Relaxed structures: Zr2MoB6

In Zr2MoB6, one Zr atom in 12 was replaced by Sc, Ti or Hf. All runs used one cell of 54 atoms, in which the atoms and the lattice relaxed.

Zr2MoB6 (P6/mmm), relaxed in PBEsol:
{"group": "P6/mmm", "cell": {"a": 5.368, "c": 3.445}, "sites": [["B", "6k", 0, 0.3287, 0.5], ["Mo", "1a", 0, 0, 0], ["Zr", "2c", "1/3", "2/3", 0]]}

Sc substituting for Zr in Zr2MoB6 (P6/mmm), 1 in 12, relaxed in PBEsol:
{"group": "R32", "cell": {"a": 9.294, "c": 20.62}, "sites": [["B", "18f", 0.109, 0.2229, 0.0826], ["B", "18f", 0.1091, 0.2229, 0.9173], ["B", "18f", 0.1092, 0.5521, 0.2499], ["B", "18f", 0.1092, 0.5521, 0.4166], ["B", "18f", 0.1095, 0.5526, 0.0834], ["B", "18f", 0.1096, 0.5526, 0.9165], ["Mo", "9d", 0, 0.3336, 0], ["Mo", "9e", 0, 0.3337, 0.5], ["Sc", "3a", 0, 0, 0], ["Zr", "3b", 0, 0, 0.5], ["Zr", "6c", 0, 0, 0.1667], ["Zr", "6c", 0, 0, 0.3333], ["Zr", "9d", 0, 0.6666, 0], ["Zr", "9e", 0, 0.6666, 0.5]]}

Ti substituting for Zr in Zr2MoB6 (P6/mmm), 1 in 12, spin-polarized, relaxed in PBEsol:
{"group": "R32", "cell": {"a": 9.282, "c": 20.559}, "sites": [["B", "18f", 0.1086, 0.2213, 0.9183], ["B", "18f", 0.1086, 0.2213, 0.0818], ["B", "18f", 0.1086, 0.5517, 0.2501], ["B", "18f", 0.1088, 0.5518, 0.4165], ["B", "18f", 0.1094, 0.5525, 0.0832], ["B", "18f", 0.1095, 0.5526, 0.9167], ["Mo", "9d", 0, 0.332, 0], ["Mo", "9e", 0, 0.3335, 0.5], ["Ti", "3a", 0, 0, 0], ["Zr", "3b", 0, 0, 0.5], ["Zr", "6c", 0, 0, 0.1664], ["Zr", "6c", 0, 0, 0.3334], ["Zr", "9d", 0, 0.6679, 0], ["Zr", "9e", 0, 0.6659, 0.5]]}

Hf substituting for Zr in Zr2MoB6 (P6/mmm), 1 in 12, relaxed in PBEsol:
{"group": "R32", "cell": {"a": 9.294, "c": 20.651}, "sites": [["B", "18f", 0.1094, 0.5523, 0.25], ["B", "18f", 0.1094, 0.5523, 0.4166], ["B", "18f", 0.1094, 0.2233, 0.0829], ["B", "18f", 0.1094, 0.2232, 0.917], ["B", "18f", 0.1095, 0.5524, 0.0833], ["B", "18f", 0.1095, 0.5524, 0.9166], ["Hf", "3a", 0, 0, 0], ["Mo", "9d", 0, 0.3333, 0], ["Mo", "9e", 0, 0.3335, 0.5], ["Zr", "3b", 0, 0, 0.5], ["Zr", "6c", 0, 0, 0.1667], ["Zr", "6c", 0, 0, 0.3333], ["Zr", "9d", 0, 0.6666, 0], ["Zr", "9e", 0, 0.6665, 0.5]]}
